Relaxed structures: LaCoGe

Biaxial strain was applied to LaCoGe in the (001) plane. Positive strain is tensile. The atoms and the rest of the lattice relaxed, so that the only stress is the imposed one.

LaCoGe (P4/nmm), spin-polarized, relaxed in rVV10 (our DFT code):
{"group": "P4/nmm", "origin": 2, "cell": {"a": 4.244, "c": 7.027}, "sites": [["Co", "2a", 0.25, 0.75, 0], ["Ge", "2c", 0.25, 0.25, 0.1784], ["La", "2c", 0.25, 0.25, 0.6905]]}

LaCoGe (P4/nmm), -0.75% biaxial strain in the (001) plane, spin-polarized, relaxed in PBEsol (VASP):
{"group": "P4/nmm", "origin": 2, "cell": {"a": 4.099, "c": 7.033}, "sites": [["Co", "2a", 0.25, 0.75, 0], ["Ge", "2c", 0.25, 0.25, 0.1744], ["La", "2c", 0.25, 0.25, 0.6894]]}

LaCoGe (P4/nmm), -0.75% biaxial strain in the (001) plane, spin-polarized, relaxed in rVV10 (our DFT code):
{"group": "P4/nmm", "origin": 2, "cell": {"a": 4.212, "c": 7.087}, "sites": [["Co", "2a", 0.25, 0.75, 0], ["Ge", "2c", 0.25, 0.25, 0.1775], ["La", "2c", 0.25, 0.25, 0.69]]}

LaCoGe (P4/nmm), -0.75% biaxial strain in the (001) plane, spin-polarized, relaxed in r2SCAN (our DFT code) (doubtful):
{"group": "P4/nmm", "origin": 2, "cell": {"a": 4.305, "c": 6.782}, "sites": [["Co", "2a", 0.25, 0.75, 0], ["Ge", "2c", 0.25, 0.25, 0.1785], ["La", "2c", 0.25, 0.25, 0.6954]]}

LaCoGe (P4/nmm), -1.5% biaxial strain in the (001) plane, spin-polarized, relaxed in PBEsol (VASP):
{"group": "P4/nmm", "origin": 2, "cell": {"a": 4.068, "c": 7.101}, "sites": [["Co", "2a", 0.25, 0.75, 0], ["Ge", "2c", 0.25, 0.25, 0.1741], ["La", "2c", 0.25, 0.25, 0.689]]}

LaCoGe (P4/nmm), -1.5% biaxial strain in the (001) plane, spin-polarized, relaxed in rVV10 (our DFT code):
{"group": "P4/nmm", "origin": 2, "cell": {"a": 4.18, "c": 7.151}, "sites": [["Co", "2a", 0.25, 0.75, 0], ["Ge", "2c", 0.25, 0.25, 0.1767], ["La", "2c", 0.25, 0.25, 0.6895]]}

LaCoGe (P4/nmm), -1.5% biaxial strain in the (001) plane, spin-polarized, relaxed in r2SCAN (our DFT code) (doubtful):
{"group": "P4/nmm", "origin": 2, "cell": {"a": 4.273, "c": 6.84}, "sites": [["Co", "2a", 0.25, 0.75, 0], ["Ge", "2c", 0.25, 0.25, 0.1765], ["La", "2c", 0.25, 0.25, 0.6954]]}

LaCoGe (P4/nmm), -2.25% biaxial strain in the (001) plane, spin-polarized, relaxed in PBEsol (VASP):
{"group": "P4/nmm", "origin": 2, "cell": {"a": 4.037, "c": 7.169}, "sites": [["Co", "2a", 0.25, 0.75, 0], ["Ge", "2c", 0.25, 0.25, 0.1738], ["La", "2c", 0.25, 0.25, 0.6878]]}

LaCoGe (P4/nmm), -2.25% biaxial strain in the (001) plane, spin-polarized, relaxed in rVV10 (our DFT code):
{"group": "P4/nmm", "origin": 2, "cell": {"a": 4.149, "c": 7.222}, "sites": [["Co", "2a", 0.25, 0.75, 0], ["Ge", "2c", 0.25, 0.25, 0.176], ["La", "2c", 0.25, 0.25, 0.689]]}

LaCoGe (P4/nmm), -2.25% biaxial strain in the (001) plane, spin-polarized, relaxed in r2SCAN (our DFT code) (doubtful):
{"group": "P4/nmm", "origin": 2, "cell": {"a": 4.24, "c": 6.929}, "sites": [["Co", "2a", 0.25, 0.75, 0], ["Ge", "2c", 0.25, 0.25, 0.1738], ["La", "2c", 0.25, 0.25, 0.6963]]}

LaCoGe (P4/nmm), -2.25% biaxial strain in the (001) plane, other dimensions held, spin-polarized, relaxed in PBEsol (VASP):
{"group": "P4/nmm", "origin": 2, "cell": {"a": 4.037, "c": 6.97}, "sites": [["Co", "2a", 0.25, 0.75, 0], ["Ge", "2c", 0.25, 0.25, 0.1778], ["La", "2c", 0.25, 0.25, 0.6829]]}

LaCoGe (P4/nmm), -2.25% biaxial strain in the (001) plane, other dimensions held, spin-polarized, relaxed in rVV10 (our DFT code):
{"group": "P4/nmm", "origin": 2, "cell": {"a": 4.149, "c": 7.027}, "sites": [["Co", "2a", 0.25, 0.75, 0], ["Ge", "2c", 0.25, 0.25, 0.1796], ["La", "2c", 0.25, 0.25, 0.6844]]}

LaCoGe (P4/nmm), -2.25% biaxial strain in the (001) plane, other dimensions held, spin-polarized, relaxed in r2SCAN (our DFT code) (doubtful):
{"group": "P4/nmm", "origin": 2, "cell": {"a": 4.24, "c": 6.735}, "sites": [["Co", "2a", 0.25, 0.75, 0], ["Ge", "2c", 0.25, 0.25, 0.1778], ["La", "2c", 0.25, 0.25, 0.6906]]}
